Relaxed structures: RuIr5

A uniaxial stress strained RuIr5 along [001]. Positive strain is tensile. Indices refer to the conventional cell of the ordered crystal (C2/m). On the cubic axes of the simpler crystal in which Ru and Ir aren't told apart, [001] is of the type <211>. The atoms and the rest of the lattice relaxed, so that the only stress is the imposed one.

RuIr5 (C2/m), relaxed in r2SCAN (our DFT code):
{"group": "C2/m", "cell": {"a": 4.694, "b": 8.134, "c": 4.694, "beta": 109.5}, "sites": [["Ir", "2d", 0, 0.5, 0.5], ["Ir", "4g", 0, 0.334, 0], ["Ir", "4h", 0, 0.1654, 0.5], ["Ru", "2a", 0, 0, 0]]}

RuIr5 (C2/m), -1.2% uniaxial strain along [001], relaxed in r2SCAN (our DFT code):
{"group": "C2/m", "cell": {"a": 4.692, "b": 8.162, "c": 4.637, "beta": 109.09}, "sites": [["Ir", "2d", 0, 0.5, 0.5], ["Ir", "4g", 0, 0.3341, 0], ["Ir", "4h", 0, 0.1652, 0.5], ["Ru", "2a", 0, 0, 0]]}

RuIr5 (C2/m), -1.2% uniaxial strain along [001], relaxed in LDA (VASP):
{"group": "C2/m", "cell": {"a": 4.664, "b": 8.115, "c": 4.609, "beta": 109.07}, "sites": [["Ir", "2d", 0, 0.5, 0.5], ["Ir", "4g", 0, 0.3339, 0], ["Ir", "4h", 0, 0.1651, 0.5], ["Ru", "2a", 0, 0, 0]]}

RuIr5 (C2/m), -2.4% uniaxial strain along [001], relaxed in r2SCAN (our DFT code):
{"group": "C2/m", "cell": {"a": 4.689, "b": 8.193, "c": 4.581, "beta": 108.66}, "sites": [["Ir", "2d", 0, 0.5, 0.5], ["Ir", "4g", 0, 0.3342, 0], ["Ir", "4h", 0, 0.1651, 0.5], ["Ru", "2a", 0, 0, 0]]}

RuIr5 (C2/m), -2.4% uniaxial strain along [001], relaxed in LDA (VASP):
{"group": "C2/m", "cell": {"a": 4.662, "b": 8.147, "c": 4.553, "beta": 108.63}, "sites": [["Ir", "2d", 0, 0.5, 0.5], ["Ir", "4g", 0, 0.334, 0], ["Ir", "4h", 0, 0.1649, 0.5], ["Ru", "2a", 0, 0, 0]]}

RuIr5 (C2/m), -3.6% uniaxial strain along [001], relaxed in r2SCAN (our DFT code):
{"group": "C2/m", "cell": {"a": 4.686, "b": 8.228, "c": 4.525, "beta": 108.22}, "sites": [["Ir", "2d", 0, 0.5, 0.5], ["Ir", "4g", 0, 0.3342, 0], ["Ir", "4h", 0, 0.1648, 0.5], ["Ru", "2a", 0, 0, 0]]}

RuIr5 (C2/m), -3.6% uniaxial strain along [001], relaxed in LDA (VASP):
{"group": "C2/m", "cell": {"a": 4.659, "b": 8.183, "c": 4.497, "beta": 108.18}, "sites": [["Ir", "2d", 0, 0.5, 0.5], ["Ir", "4g", 0, 0.3341, 0], ["Ir", "4h", 0, 0.1647, 0.5], ["Ru", "2a", 0, 0, 0]]}

RuIr5 (C2/m), -3.6% uniaxial strain along [001], other dimensions held, relaxed in r2SCAN (our DFT code):
{"group": "C2/m", "cell": {"a": 4.676, "b": 8.134, "c": 4.525, "beta": 108.85}, "sites": [["Ir", "2d", 0, 0.5, 0.5], ["Ir", "4g", 0, 0.334, 0], ["Ir", "4h", 0, 0.165, 0.5], ["Ru", "2a", 0, 0, 0]]}

RuIr5 (C2/m), -3.6% uniaxial strain along [001], other dimensions held, relaxed in LDA (VASP):
{"group": "C2/m", "cell": {"a": 4.648, "b": 8.087, "c": 4.497, "beta": 108.84}, "sites": [["Ir", "2d", 0, 0.5, 0.5], ["Ir", "4g", 0, 0.3339, 0], ["Ir", "4h", 0, 0.1649, 0.5], ["Ru", "2a", 0, 0, 0]]}
